Relaxed structures: KBr3

Films of KBr3 were cut with (010) or (110) faces. Each has the bulk's composition, and bare surfaces. The in-plane lattice was held at the bulk's, and all atoms relaxed.

KBr3 (P-1), relaxed in PBEsol (Quantum ESPRESSO):
{"group": "P-1", "cell": {"a": 6.489, "b": 6.686, "c": 8.109, "alpha": 104.46, "beta": 112.59, "gamma": 101.37}, "sites": [["Br", "2i", 0.0548, 0.7998, 0.2676], ["Br", "2i", 0.2846, 0.2266, 0.0447], ["Br", "2i", 0.3661, 0.7289, 0.6447], ["K", "2i", 0.4162, 0.2486, 0.6699]]}

KBr3 (P-1), relaxed in r2SCAN (VASP):
{"group": "P-1", "cell": {"a": 6.502, "b": 6.764, "c": 8.224, "alpha": 105.74, "beta": 111.6, "gamma": 101.43}, "sites": [["Br", "2i", 0.0481, 0.797, 0.2569], ["Br", "2i", 0.2892, 0.2277, 0.0481], ["Br", "2i", 0.3649, 0.7273, 0.6483], ["K", "2i", 0.4148, 0.2456, 0.6666]]}

KBr3 (P-1), relaxed in LDA (SIESTA):
{"group": "P-1", "cell": {"a": 6.185, "b": 6.513, "c": 7.594, "alpha": 107.78, "beta": 108.89, "gamma": 101.38}, "sites": [["Br", "2i", 0.0651, 0.7789, 0.2378], ["Br", "2i", 0.2914, 0.2292, 0.061], ["Br", "2i", 0.3311, 0.7288, 0.6379], ["K", "2i", 0.3848, 0.2466, 0.6516]]}

The (010) surface of KBr3 (P-1), 12.3 Å film, relaxed in PBEsol (Quantum ESPRESSO):
16
Lattice="8.1073 0.0133 0 -2.5014 5.9871 0 0 0 22.8177" pbc="T T F"
Br 2.973 5.134 6.409
Br 7.236 1.033 6.608
Br 0.821 2.95 6.805
K 3.95 1.991 6.905
Br 3.107 0.666 9.839
K -0.01 1.885 9.803
Br 4.712 2.669 10.053
Br -1.727 4.617 10.15
Br 1.51 3.133 12.668
Br 3.179 5.094 12.765
Br 7.285 1.109 12.979
K -0.207 5.865 13.015
K 3.941 5.771 15.913
Br -1.037 4.8 16.013
Br 3.156 0.742 16.21
Br 4.918 2.628 16.409

The (010) surface of KBr3 (P-1), 12.3 Å film, relaxed in r2SCAN (VASP):
16
Lattice="8.2263 0.1036 0 -2.4714 6.0133 0 0 0 22.8177" pbc="T T F"
Br 3.23 5.31 6.363
Br 7.429 1.209 6.606
K 4.035 2.092 6.842
Br 0.857 3.06 6.856
Br 3.211 0.689 9.779
K 0.025 1.903 9.844
Br 4.786 2.708 10.037
Br -1.797 4.597 10.171
Br 1.664 3.22 12.647
Br 3.307 5.213 12.781
Br 7.353 1.218 13.038
K -0.158 5.914 12.974
Br -0.99 4.757 15.962
K 4.058 5.828 15.975
Br 3.135 0.698 16.212
Br 4.863 2.61 16.454

The (010) surface of KBr3 (P-1), 12.3 Å film, relaxed in LDA (SIESTA):
16
Lattice="7.59 0.2332 0 -2.179 5.7856 0 0 0 22.8177" pbc="T T F"
Br -0.4 1.129 6.931
Br 3.434 5.09 6.859
K 3.925 1.927 7.016
Br 1.058 3.272 7.124
Br 3.006 0.524 9.821
K 0.165 2.038 9.968
Br 4.411 2.685 10.073
Br -1.682 4.56 10.09
Br 1.69 3.01 12.728
Br 3.187 5.119 12.745
K -0.157 5.532 12.849
Br 6.771 1.495 12.996
Br -1.05 4.299 15.694
K 3.673 5.877 15.802
Br 2.587 0.656 15.887
Br 4.164 2.714 15.959

The (110) surface of KBr3 (P-1), 10.9 Å film, relaxed in PBEsol (Quantum ESPRESSO):
24
Lattice="8.1073 0.0127 0 -0.8383 10.1578 0 0 0 23.144" pbc="T T F"
Br 4.634 3.193 6.441
Br 4.914 8.733 6.718
K 1.965 4.425 7.746
Br 6.658 10.156 7.771
Br 6.21 4.583 7.879
K 4.343 0.782 8.615
Br 1.177 1.481 9.009
Br -0.29 6.004 9.283
Br 2.257 7.767 10.102
Br 3.248 3.402 10.573
K -0.725 8.982 10.819
Br 3.845 9.3 11.405
Br 4.859 5.052 11.739
K 1.322 5.357 12.325
Br 6.293 0.792 12.571
Br 6.446 6.584 13.042
Br 0.886 8.335 13.861
Br 0.258 2.7 14.135
K 5.199 3.411 14.529
Br 2.493 9.769 15.265
Br 2.045 4.196 15.373
K 6.738 9.926 15.398
Br 3.79 5.619 16.426
Br 4.908 1.001 16.703
